Relaxed structures: Ge4STe3

The amount of Ga in Ge4STe3 was varied, by putting it in place of one Ge atom (site 1 of 3) in cells of 48, 32 and 16 atoms. In each cell the atoms and the lattice relaxed.

Ga substituting for Ge (site 1 of 3) in Ge4STe3 (Cm), 4.17% Ga, relaxed in r2SCAN:
48
Lattice="5.302 4.0612 8.7386 -6.6007 4.0515 8.8214 -0.6594 -8.1377 8.7914" pbc="T T T"
Ge -0.353 -0.006 2.199
Te -0.196 -2.044 4.164
Ge -3.262 1.902 4.573
S -3.144 0.025 6.206
Ge -0.687 0.005 6.595
Ge -0.568 -4.047 6.69
Te -0.497 2.027 8.545
Te -0.518 -6.118 8.554
Te -0.495 -2.024 8.581
Ge -3.599 -1.944 8.94
Ge 2.369 2.161 8.891
Ge -3.585 1.889 8.954
S 2.501 4.062 10.513
S -3.464 0.012 10.552
Te -3.627 -4.095 10.741
Te 2.31 0.017 10.688
Te -3.614 4.057 10.744
Ge -0.888 -4.103 11.028
Ge -1.034 0.012 10.95
Ge -0.869 4.056 11.052
Te -0.862 -2.046 12.918
Te -0.838 2.012 12.935
Te -0.844 -6.117 12.953
Ge 2.033 -5.986 13.344
Ge -3.903 -1.885 13.349
Ge 2.037 2.181 13.345
Ga 2.03 -2.185 13.412
Ge -3.913 1.875 13.351
S 2.157 -4.131 14.958
S -3.78 -0.017 14.955
Te -3.943 -4.055 15.13
Te 1.99 0.053 15.148
Te -3.947 4.033 15.154
Ge -1.195 -4.084 15.441
Ge -1.303 0.002 15.398
Ge -1.198 4.044 15.443
Te -1.162 -2.046 17.331
Te -1.148 6.064 17.348
Te -1.146 2.011 17.353
Ge 1.712 -2.195 17.692
Ge -4.25 -1.931 17.728
Ge -4.257 1.89 17.738
S -4.137 -0.028 19.337
Ge -1.711 -0.032 19.748
Ge -1.565 4.046 19.827
Te -1.495 -2.044 21.733
Te -1.669 1.989 21.718
Ge -2 -0.064 24.172

Ga substituting for Ge (site 1 of 3) in Ge4STe3 (Cm), 4.17% Ga, relaxed in PBE:
48
Lattice="5.4347 4.1119 8.739 -6.4879 4.1018 8.6534 -0.5368 -8.2467 8.7109" pbc="T T T"
Ge -0.326 -0.004 2.127
Te -0.13 -2.074 4.132
Ge -3.181 1.925 4.497
S -3.098 0.026 6.154
Ge -0.606 0.002 6.49
Ge -0.468 -4.097 6.566
Te -0.399 -6.197 8.477
Te -0.379 -2.054 8.511
Te -0.375 2.051 8.475
Ge -3.458 -1.982 8.816
Ge -3.438 1.908 8.838
Ge 2.526 2.181 8.845
S -3.358 0.015 10.465
S 2.627 4.116 10.497
Te -3.506 -4.15 10.642
Te -3.484 4.111 10.64
Te 2.445 0.017 10.67
Ge -0.893 0.009 10.805
Ge -0.724 -4.158 10.867
Ge -0.701 4.105 10.885
Te -0.659 -6.196 12.842
Te -0.688 -2.078 12.813
Te -0.649 2.035 12.824
Ge -3.716 -1.93 13.179
Ge -3.712 1.898 13.181
Ge 2.244 -6.076 13.273
Ga 2.229 -2.224 13.326
Ge 2.247 2.201 13.265
S -3.622 -0.016 14.813
S 2.332 -4.201 14.923
Te -3.763 -4.117 14.992
Te -3.762 4.082 15.01
Te 2.182 0.063 15.09
Ge -0.973 -4.145 15.24
Ge -1.115 -0.001 15.2
Ge -0.971 4.095 15.236
Te -0.923 -2.076 17.172
Te -0.91 2.035 17.197
Te -0.899 6.14 17.192
Ge -3.967 -1.961 17.523
Ge -3.985 1.911 17.536
Ge 1.999 -2.232 17.574
S -3.891 -0.029 19.153
Ge -1.424 -0.038 19.514
Ge -1.276 4.096 19.573
Te -1.184 -2.078 21.537
Te -1.323 2.013 21.525
Ge -1.677 -0.072 23.899

Ga substituting for Ge (site 1 of 3) in Ge4STe3 (Cm), 6.25% Ga, relaxed in r2SCAN:
32
Lattice="-0.6841 0.0044 8.8078 -0.3512 -8.1209 4.3991 11.8918 0.0132 -0.1265" pbc="T T T"
Te 2.991 -0.014 1.886
Ge 5.622 -4.039 2.162
Ge 11.642 -4.017 2.202
Ge 5.731 -0.016 2.172
Te 5.755 -6.091 4.108
Te 5.738 -2.022 4.106
Te -0.199 -6.094 4.213
Te -0.212 -1.996 4.206
Ge 8.593 -6.191 4.435
Ge 2.64 -5.963 4.497
Ge 2.651 -2.131 4.511
Ge 8.611 -1.885 4.472
S 8.709 -8.09 6.051
S 2.798 -4.046 6.097
S 8.73 -0.032 6.133
Te 8.561 -4.038 6.238
Ge 11.131 -8.098 6.461
Ge 5.233 -4.053 6.492
Ge 11.288 -4.05 6.547
Ge 11.158 -0.019 6.531
Ge 5.401 -0.011 6.616
Te 11.184 -6.091 8.45
Te 5.402 -6.096 8.471
Te 5.397 -2.053 8.49
Te -0.563 -2.053 8.608
Ge 2.328 -5.924 8.919
Ge 2.321 -2.175 8.915
Ge 8.272 -1.874 8.874
Ga 8.274 -6.217 8.983
S 2.463 -4.054 10.524
Te 2.3 -8.09 10.702
Te 8.227 -3.992 10.707

Ga substituting for Ge (site 1 of 3) in Ge4STe3 (Cm), 6.25% Ga, relaxed in PBE:
32
Lattice="-0.5535 0.0045 8.7225 -0.2856 -8.2283 4.3564 11.9109 0.0128 0.0525" pbc="T T T"
Te 3 -0.008 1.96
Ge 5.785 -0.01 2.185
Ge 11.704 -4.065 2.286
Te -0.135 -6.173 4.168
Te 5.821 -6.172 4.165
Te -0.146 -2.019 4.164
Te 5.808 -2.044 4.168
Ge 8.708 -6.273 4.514
Ge 2.746 -6.041 4.508
Ge 2.748 -2.164 4.525
Ge 8.713 -1.934 4.57
S 2.856 -4.103 6.135
S 8.793 -8.188 6.15
S 8.799 -0.045 6.276
Te 8.65 -4.104 6.352
Ge 11.256 -8.202 6.517
Ge 5.334 -4.11 6.481
Ge 11.423 -4.106 6.588
Ge 5.516 -0.015 6.587
Ge 11.263 -0.021 6.593
Te 5.525 -6.179 8.505
Te -0.424 -2.086 8.524
Te 5.539 -2.085 8.512
Te 11.36 -6.171 8.554
Ge 2.476 -6.013 8.887
Ge 2.488 -2.193 8.884
Ge 8.45 -1.881 8.909
Ga 8.424 -6.301 9.046
S 2.587 -4.104 10.517
Te 2.438 -8.207 10.693
Te 8.38 -4.024 10.776
Ge 5.093 -4.086 10.904

Ga substituting for Ge (site 1 of 3) in Ge4STe3 (Cm), 12.5% Ga, relaxed in r2SCAN:
16
Lattice="-0.0126 -8.0988 -0.0039 -5.5681 4.0385 -4.3298 6.2797 -4.042 -4.4998" pbc="T T T"
Ge 0.309 0.001 -6.611
Ge 0.45 -4.055 -6.536
Te 0.407 -6.087 -4.656
Te 0.472 -2.024 -4.638
Ge 3.372 -5.951 -4.366
Ge 3.377 -2.151 -4.316
Ge -2.55 -1.886 -4.175
Ga -2.536 1.895 -4.218
S 3.475 -4.034 -2.715
S -2.441 -0.038 -2.572
Te 3.309 -8.086 -2.545
Te -2.622 -4.015 -2.402
Ge -0.046 -0.019 -2.185
Ge 0.083 -4.051 -2.112
Te 0.111 -6.084 -0.221
Te 0.14 -2.029 -0.229

Ga substituting for Ge (site 1 of 3) in Ge4STe3 (Cm), 12.5% Ga, relaxed in PBE:
16
Lattice="-0.0142 -8.2109 0.0001 -5.6395 4.0955 -4.3652 6.2443 -4.0945 -4.3832" pbc="T T T"
Ge 0.221 0.007 -6.596
Ge 0.38 -4.108 -6.53
Te 0.376 -6.163 -4.6
Te 0.426 -2.046 -4.587
Ge 3.343 -6.04 -4.306
Ge 3.353 -2.177 -4.228
Ge -2.596 -1.916 -4.162
Ga -2.588 1.911 -4.228
S 3.426 -4.079 -2.608
S -2.516 -0.05 -2.522
Te 3.27 -8.19 -2.443
Te -2.683 -4.065 -2.37
Ge 0.064 -4.103 -2.151
Ge -0.081 -0.021 -2.205
Te 0.119 -6.161 -0.21
Te 0.131 -2.056 -0.214
